Relaxed structures: SrCN2

Films of SrCN2 with (10-10) faces were cut to different thicknesses. Each has the bulk's composition, and bare surfaces. The in-plane lattice was held at the bulk's, and all atoms relaxed.

The (10-10) surface of SrCN2 (R-3m), 3.4 Å film, relaxed in HSE06:
12
Lattice="15.0584 0 0 0 3.9839 0 0 0 15.2759" pbc="T T F"
N 10.416 1.992 6.083
C 11.627 1.992 6.201
N 12.84 1.992 6.41
Sr 0.012 1.992 6.713
N 1.382 0 7.166
C 2.51 0 7.638
Sr 10.039 0 7.638
N 3.637 0 8.11
Sr 5.008 1.992 8.563
N 7.238 1.992 8.866
C 8.45 1.992 9.075
N 9.662 1.992 9.193

The (10-10) surface of SrCN2 (R-3m), 3.4 Å film, relaxed in PBEsol:
12
Lattice="15.0342 0 0 0 3.942 0 0 0 15.2759" pbc="T T F"
N 10.324 1.971 6.056
C 11.534 1.971 6.262
N 12.734 1.971 6.581
Sr 14.943 1.971 7.004
N 1.313 0 7.33
C 2.506 0 7.638
Sr 10.023 0 7.638
N 3.699 0 7.946
Sr 5.103 1.971 8.272
N 7.311 1.971 8.694
C 8.512 1.971 9.014
N 9.722 1.971 9.22

The (10-10) surface of SrCN2 (R-3m), 3.4 Å film, relaxed in r2SCAN:
12
Lattice="15.0959 0 0 0 3.9724 0 0 0 15.2759" pbc="T T F"
N 10.377 1.986 6.025
C 11.568 1.986 6.289
N 12.744 1.986 6.676
Sr 14.968 1.986 7.135
N 1.311 0 7.406
C 2.516 0 7.638
Sr 10.064 0 7.638
N 3.72 0 7.87
Sr 5.16 1.986 8.141
N 7.384 1.986 8.6
C 8.56 1.986 8.987
N 9.75 1.986 9.251

The (10-10) surface of SrCN2 (R-3m), 4.6 Å film, relaxed in HSE06:
16
Lattice="15.0584 0 0 0 3.9839 0 0 0 16.4138" pbc="T T F"
N 5.533 0 6.505
C 4.305 0 6.721
N 12.338 1.992 6.699
N 3.122 0 6.994
Sr 6.867 1.992 6.998
C 11.188 1.992 7.047
N 10.016 1.992 7.518
Sr 14.676 1.992 7.471
N 0.023 0 8.896
Sr 10.422 0 8.943
Sr 3.171 0 9.416
C 13.909 0 9.367
N 6.917 1.992 9.42
N 12.759 0 9.715
C 5.734 1.992 9.693
N 4.506 1.992 9.909

The (10-10) surface of SrCN2 (R-3m), 4.6 Å film, relaxed in PBEsol:
16
Lattice="15.0342 0 0 0 3.942 0 0 0 16.4138" pbc="T T F"
N 5.525 0 6.537
C 4.285 0 6.736
N 12.269 1.971 6.786
N 3.085 0 6.99
Sr 6.865 1.971 7.023
C 11.075 1.971 7.02
N 9.87 1.971 7.417
Sr 14.593 1.971 7.603
Sr 10.464 0 8.811
N 0.153 0 8.997
Sr 3.158 0 9.391
C 13.982 0 9.393
N 6.937 1.971 9.423
N 12.788 0 9.628
C 5.738 1.971 9.678
N 4.498 1.971 9.877

The (10-10) surface of SrCN2 (R-3m), 4.6 Å film, relaxed in r2SCAN:
16
Lattice="15.0959 0 0 0 3.9724 0 0 0 16.4138" pbc="T T F"
N 5.488 0 6.543
C 4.251 0 6.726
N 12.279 1.986 6.802
N 3.056 0 6.972
Sr 6.857 1.986 7.014
C 11.083 1.986 6.996
N 9.877 1.986 7.367
Sr 14.634 1.986 7.632
Sr 10.526 0 8.781
N 0.187 0 9.047
Sr 3.207 0 9.4
C 14.077 0 9.418
N 7.008 1.986 9.441
N 12.881 0 9.612
C 5.813 1.986 9.688
N 4.576 1.986 9.871

The (10-10) surface of SrCN2 (R-3m), 5.7 Å film, relaxed in HSE06:
20
Lattice="15.0584 0 0 0 3.9839 0 0 0 17.5518" pbc="T T F"
N 10.74 1.992 6.192
Sr 4.781 1.992 6.635
C 11.797 1.992 6.838
N 3.628 0 7.139
C 2.367 0 7.293
N 1.188 0 7.437
Sr 10.44 0 7.699
N 12.675 1.992 7.685
N 6.335 1.992 8.495
Sr 0 1.992 8.776
C 7.529 1.992 8.776
N 8.724 1.992 9.057
Sr 4.618 0 9.853
N 2.383 1.992 9.867
N 13.87 0 10.114
C 12.692 0 10.259
N 11.43 0 10.413
C 3.262 1.992 10.714
Sr 10.277 1.992 10.917
N 4.319 1.992 11.36

The (10-10) surface of SrCN2 (R-3m), 5.7 Å film, relaxed in PBEsol:
20
Lattice="15.0342 0 0 0 3.942 0 0 0 17.5518" pbc="T T F"
N 10.72 1.971 6.21
Sr 4.755 1.971 6.662
C 11.763 1.971 6.894
N 3.601 0 7.16
C 2.333 0 7.313
N 1.141 0 7.445
Sr 10.404 0 7.731
N 12.613 1.971 7.789
N 6.307 1.971 8.514
Sr 0 1.971 8.776
C 7.517 1.971 8.776
N 8.727 1.971 9.038
Sr 4.63 0 9.821
N 2.421 1.971 9.763
N 13.893 0 10.107
C 12.701 0 10.239
N 11.433 0 10.392
C 3.272 1.971 10.658
Sr 10.28 1.971 10.889
N 4.314 1.971 11.342

The (10-10) surface of SrCN2 (R-3m), 5.7 Å film, relaxed in r2SCAN:
20
Lattice="15.0959 0 0 0 3.9724 0 0 0 17.5518" pbc="T T F"
N 10.769 1.986 6.184
Sr 4.781 1.986 6.626
C 11.811 1.986 6.858
N 3.619 0 7.139
C 2.356 0 7.293
N 1.171 0 7.431
Sr 10.457 0 7.724
N 12.665 1.986 7.742
N 6.348 1.986 8.495
Sr 0 1.986 8.776
C 7.548 1.986 8.776
N 8.748 1.986 9.057
Sr 4.639 0 9.828
N 2.431 1.986 9.81
N 13.925 0 10.121
C 12.74 0 10.259
N 11.477 0 10.413
C 3.285 1.986 10.694
Sr 10.315 1.986 10.926
N 4.326 1.986 11.368

The (10-10) surface of SrCN2 (R-3m), 6.8 Å film, relaxed in HSE06:
24
Lattice="15.0584 0 0 0 3.9839 0 0 0 18.6897" pbc="T T F"
N 10.261 1.992 5.647
C 11.344 1.992 6.179
N 12.311 1.992 6.964
N 3.009 0 7.257
Sr 10.257 0 7.478
Sr 4.328 1.992 7.602
C 1.947 0 7.865
Sr 14.16 1.992 8.334
N 0.891 0 8.482
N 6.515 1.992 8.618
C 7.753 1.992 8.61
N 8.959 1.992 8.648
N 11.118 0 10.042
C 12.325 0 10.08
N 13.563 0 10.071
N 4.128 1.992 10.208
Sr 5.918 0 10.356
C 3.072 1.992 10.824
Sr 0.691 0 11.088
Sr 9.821 1.992 11.212
N 2.011 1.992 11.433
N 7.767 0 11.725
C 8.733 0 12.511
N 9.816 0 13.043

The (10-10) surface of SrCN2 (R-3m), 6.8 Å film, relaxed in PBEsol:
24
Lattice="15.0342 0 0 0 3.942 0 0 0 18.6897" pbc="T T F"
N 10.253 1.971 5.689
C 11.348 1.971 6.227
N 12.314 1.971 7.026
N 2.978 0 7.244
Sr 10.255 0 7.508
Sr 4.304 1.971 7.576
C 1.932 0 7.899
Sr 14.137 1.971 8.416
N 0.889 0 8.555
N 6.494 1.971 8.563
C 7.741 1.971 8.591
N 8.959 1.971 8.655
N 11.087 0 10.035
C 12.305 0 10.099
N 13.552 0 10.127
N 4.123 1.971 10.134
Sr 5.908 0 10.274
C 3.079 1.971 10.79
Sr 0.707 0 11.114
Sr 9.79 1.971 11.181
N 2.034 1.971 11.446
N 7.732 0 11.663
C 8.698 0 12.463
N 9.792 0 13

The (10-10) surface of SrCN2 (R-3m), 6.8 Å film, relaxed in r2SCAN:
24
Lattice="15.0959 0 0 0 3.9724 0 0 0 18.6897" pbc="T T F"
N 10.305 1.986 5.652
C 11.388 1.986 6.195
N 12.348 1.986 6.995
N 2.98 0 7.23
Sr 10.284 0 7.488
Sr 4.322 1.986 7.558
C 1.942 0 7.887
Sr 14.195 1.986 8.387
N 0.905 0 8.543
N 6.527 1.986 8.565
C 7.768 1.986 8.591
N 8.979 1.986 8.659
N 11.148 0 10.031
C 12.359 0 10.099
N 13.601 0 10.125
N 4.127 1.986 10.147
Sr 5.933 0 10.303
C 3.09 1.986 10.803
Sr 0.71 0 11.132
Sr 9.843 1.986 11.202
N 2.052 1.986 11.459
N 7.78 0 11.694
C 8.74 0 12.495
N 9.823 0 13.038
